Relaxed structures: InAlP2

Films of InAlP2 with (11-20) faces were cut to different thicknesses. Each has the bulk's composition, and bare surfaces. The in-plane lattice was held at the bulk's, and all atoms relaxed.

The (11-20) surface of InAlP2 (P3m1), 4.0 Å film, relaxed in PBEsol (GPAW):
8
Lattice="6.5828 0 0 0 6.9261 0 0 0 14.9998" pbc="T T F"
P 5.538 1.111 6.197
P 2.445 5.826 6.408
Al 3.442 0.851 7.161
In 0.094 6.064 7.191
In 0.094 2.601 7.809
Al 3.442 4.314 7.839
P 2.445 2.363 8.592
P 5.538 4.574 8.803

The (11-20) surface of InAlP2 (P3m1), 8.0 Å film, relaxed in PBEsol (GPAW):
16
Lattice="6.5828 0 0 0 6.9261 0 0 0 18.9994" pbc="T T F"
P 5.611 1.285 6.166
P 2.559 5.683 6.441
In 0.161 6.134 6.905
Al 3.529 0.776 7.05
In 6.497 2.272 8.33
P 2.486 2.305 8.523
Al 3.192 4.63 8.454
P 5.587 4.62 8.536
Al 3.192 1.167 10.545
P 5.587 1.157 10.464
P 2.486 5.768 10.476
In 6.497 5.735 10.669
Al 3.529 4.239 11.949
In 0.161 2.67 12.095
P 2.559 2.22 12.559
P 5.611 4.748 12.833
